Relaxed structures: IrPd2Au3

Biaxial strain was applied to IrPd2Au3 in the (100) plane. Positive strain is tensile. Indices refer to the conventional cell of the ordered crystal (C2/m). The atoms and the rest of the lattice relaxed, so that the only stress is the imposed one.

IrPd2Au3 (C2/m), -0.8% biaxial strain in the (100) plane, relaxed in PBEsol (GPAW):
{"group": "C2/m", "cell": {"a": 9.402, "b": 2.772, "c": 7.96, "beta": 114.76}, "sites": [["Au", "2a", 0, 0, 0], ["Au", "4i", 0.1645, 0.5, 0.3338], ["Ir", "2c", 0, 0, 0.5], ["Pd", "4i", 0.1651, 0.5, 0.8278]]}

IrPd2Au3 (C2/m), -1.6% biaxial strain in the (100) plane, relaxed in PBEsol (GPAW):
{"group": "C2/m", "cell": {"a": 9.474, "b": 2.75, "c": 7.895, "beta": 114.32}, "sites": [["Au", "2a", 0, 0, 0], ["Au", "4i", 0.1643, 0.5, 0.3337], ["Ir", "2c", 0, 0, 0.5], ["Pd", "4i", 0.1652, 0.5, 0.828]]}

IrPd2Au3 (C2/m), -2.4% biaxial strain in the (100) plane, relaxed in PBEsol (GPAW):
{"group": "C2/m", "cell": {"a": 9.56, "b": 2.728, "c": 7.831, "beta": 113.84}, "sites": [["Au", "2a", 0, 0, 0], ["Au", "4i", 0.1642, 0.5, 0.3336], ["Ir", "2c", 0, 0, 0.5], ["Pd", "4i", 0.1653, 0.5, 0.8282]]}

IrPd2Au3 (C2/m), -2.4% biaxial strain in the (100) plane, other dimensions held, relaxed in PBEsol (GPAW):
{"group": "C2/m", "cell": {"a": 9.302, "b": 2.728, "c": 7.831, "beta": 114.65}, "sites": [["Au", "2a", 0, 0, 0], ["Au", "4i", 0.1649, 0.5, 0.3334], ["Ir", "2c", 0, 0, 0.5], ["Pd", "4i", 0.1655, 0.5, 0.8294]]}
